Hexagonal Ru2SiO from first principles

This crystal was modelled from Ru2CO (P-6m2; itself made from MoN by substitution) by replacing C by Si.

Method
Structure relaxed by PBEsol in the program Quantum ESPRESSO. Also run on that structure: r2SCAN+rVV10 (VASP). Relaxed separately: the machine-learned potential MACE-MPA-0.

Computing times, on virtual CPUs of a shared server
Method | k-points | One run
PBEsol (Quantum ESPRESSO) | 15×15×3 | 1.8 min on 4 CPUs
r2SCAN+rVV10 (VASP) | 15×15×3 | not given
MACE-MPA-0 | n/a | under 1 s on 1 CPU
One run is the wall time to compute the 8-atom cell from scratch, at fixed geometry with those k-points, plus any analysis of its bands, orbitals and charges, which differs between methods.

A machine-learned potential finds that this structure, once disturbed, distorts and gains at least 219 meV per atom. The density of states is a broadened average over interpolated bands, and can be 20% or more from the value at the Fermi level itself.

Structure
{"space_group": "P-6m2 (No. 187)", "abc_angstrom": [2.807, 2.807, 13.716], "angles": [90, 90, 120], "sites": [["Si", "2h", 0.3333, 0.6667, 0.3633], ["O", "2g", 0, 0, 0.1033], ["Ru", "1e", 0.6667, 0.3333, 0], ["Ru", "1f", 0.6667, 0.3333, 0.5], ["Ru", "2i", 0.6667, 0.3333, 0.2384]]}

Properties
Property | PBEsol | MACE-MPA-0 | r2SCAN+rVV10
Formation energy (eV/atom) | −0.253 | −0.336 | n/a
Volume per atom (Å³) | 11.70 | 12.15 | n/a
Density of states at E_F (states/eV per atom) | 0.95 | n/a | 0.87

It has no band gap in PBEsol, and the states at the Fermi level are mainly Ru d.

Stability
At 0 K, MACE-MPA-0 finds it unstable, with imaginary vibration at the zone centre (down to 76i cm⁻¹).